Relaxed structures: In2GaAlSb4

A uniaxial stress strained In2GaAlSb4 along [001]. Positive strain is tensile. The atoms and the rest of the lattice relaxed, so that the only stress is the imposed one.

In2GaAlSb4 (P-4m2), relaxed in PBE+D3(BJ) (GPAW):
{"group": "P-4m2", "cell": {"a": 4.476, "c": 12.651}, "sites": [["Al", "1d", 0, 0, 0.5], ["Ga", "1a", 0, 0, 0], ["In", "2f", 0.5, 0.5, 0.25], ["Sb", "2g", 0, 0.5, 0.1167], ["Sb", "2g", 0, 0.5, 0.6162]]}

In2GaAlSb4 (P-4m2), +1% uniaxial strain along [001], relaxed in r2SCAN (VASP):
{"group": "P-4m2", "cell": {"a": 4.478, "c": 12.851}, "sites": [["Al", "1d", 0, 0, 0.5], ["Ga", "1a", 0, 0, 0], ["In", "2f", 0.5, 0.5, 0.2494], ["Sb", "2g", 0, 0.5, 0.1162], ["Sb", "2g", 0, 0.5, 0.617]]}

In2GaAlSb4 (P-4m2), +1% uniaxial strain along [001], relaxed in PBEsol (ABINIT):
{"group": "P-4m2", "cell": {"a": 4.46, "c": 12.771}, "sites": [["Al", "1d", 0, 0, 0.5], ["Ga", "1a", 0, 0, 0], ["In", "2f", 0.5, 0.5, 0.2494], ["Sb", "2g", 0, 0.5, 0.1162], ["Sb", "2g", 0, 0.5, 0.6171]]}

In2GaAlSb4 (P-4m2), +1% uniaxial strain along [001], relaxed in PBE+D3(BJ) (GPAW):
{"group": "P-4m2", "cell": {"a": 4.461, "c": 12.774}, "sites": [["Al", "1d", 0, 0, 0.5], ["Ga", "1a", 0, 0, 0], ["In", "2f", 0.5, 0.5, 0.25], ["Sb", "2g", 0, 0.5, 0.1167], ["Sb", "2g", 0, 0.5, 0.6164]]}

In2GaAlSb4 (P-4m2), +2% uniaxial strain along [001], relaxed in r2SCAN (VASP):
{"group": "P-4m2", "cell": {"a": 4.464, "c": 12.978}, "sites": [["Al", "1d", 0, 0, 0.5], ["Ga", "1a", 0, 0, 0], ["In", "2f", 0.5, 0.5, 0.2494], ["Sb", "2g", 0, 0.5, 0.1163], ["Sb", "2g", 0, 0.5, 0.617]]}

In2GaAlSb4 (P-4m2), +2% uniaxial strain along [001], relaxed in PBEsol (ABINIT):
{"group": "P-4m2", "cell": {"a": 4.446, "c": 12.897}, "sites": [["Al", "1d", 0, 0, 0.5], ["Ga", "1a", 0, 0, 0], ["In", "2f", 0.5, 0.5, 0.2494], ["Sb", "2g", 0, 0.5, 0.1162], ["Sb", "2g", 0, 0.5, 0.6172]]}

In2GaAlSb4 (P-4m2), +2% uniaxial strain along [001], relaxed in PBE+D3(BJ) (GPAW):
{"group": "P-4m2", "cell": {"a": 4.447, "c": 12.901}, "sites": [["Al", "1d", 0, 0, 0.5], ["Ga", "1a", 0, 0, 0], ["In", "2f", 0.5, 0.5, 0.2499], ["Sb", "2g", 0, 0.5, 0.1167], ["Sb", "2g", 0, 0.5, 0.6165]]}

In2GaAlSb4 (P-4m2), +3% uniaxial strain along [001], relaxed in r2SCAN (VASP):
{"group": "P-4m2", "cell": {"a": 4.449, "c": 13.105}, "sites": [["Al", "1d", 0, 0, 0.5], ["Ga", "1a", 0, 0, 0], ["In", "2f", 0.5, 0.5, 0.2494], ["Sb", "2g", 0, 0.5, 0.1163], ["Sb", "2g", 0, 0.5, 0.6171]]}

In2GaAlSb4 (P-4m2), +3% uniaxial strain along [001], relaxed in PBEsol (ABINIT):
{"group": "P-4m2", "cell": {"a": 4.432, "c": 13.024}, "sites": [["Al", "1d", 0, 0, 0.5], ["Ga", "1a", 0, 0, 0], ["In", "2f", 0.5, 0.5, 0.2494], ["Sb", "2g", 0, 0.5, 0.1163], ["Sb", "2g", 0, 0.5, 0.6173]]}

In2GaAlSb4 (P-4m2), +3% uniaxial strain along [001], relaxed in PBE+D3(BJ) (GPAW):
{"group": "P-4m2", "cell": {"a": 4.435, "c": 13.027}, "sites": [["Al", "1d", 0, 0, 0.5], ["Ga", "1a", 0, 0, 0], ["In", "2f", 0.5, 0.5, 0.2499], ["Sb", "2g", 0, 0.5, 0.1167], ["Sb", "2g", 0, 0.5, 0.6165]]}

In2GaAlSb4 (P-4m2), +3% uniaxial strain along [001], other dimensions held, relaxed in r2SCAN (VASP):
{"group": "P-4m2", "cell": {"a": 4.492, "c": 13.105}, "sites": [["Al", "1d", 0, 0, 0.5], ["Ga", "1a", 0, 0, 0], ["In", "2f", 0.5, 0.5, 0.2495], ["Sb", "2g", 0, 0.5, 0.1164], ["Sb", "2g", 0, 0.5, 0.6171]]}

In2GaAlSb4 (P-4m2), +3% uniaxial strain along [001], other dimensions held, relaxed in PBEsol (ABINIT):
{"group": "P-4m2", "cell": {"a": 4.472, "c": 13.024}, "sites": [["Al", "1d", 0, 0, 0.5], ["Ga", "1a", 0, 0, 0], ["In", "2f", 0.5, 0.5, 0.2494], ["Sb", "2g", 0, 0.5, 0.1164], ["Sb", "2g", 0, 0.5, 0.6173]]}

In2GaAlSb4 (P-4m2), +3% uniaxial strain along [001], other dimensions held, relaxed in PBE+D3(BJ) (GPAW):
{"group": "P-4m2", "cell": {"a": 4.476, "c": 13.027}, "sites": [["Al", "1d", 0, 0, 0.5], ["Ga", "1a", 0, 0, 0], ["In", "2f", 0.5, 0.5, 0.25], ["Sb", "2g", 0, 0.5, 0.1168], ["Sb", "2g", 0, 0.5, 0.6165]]}
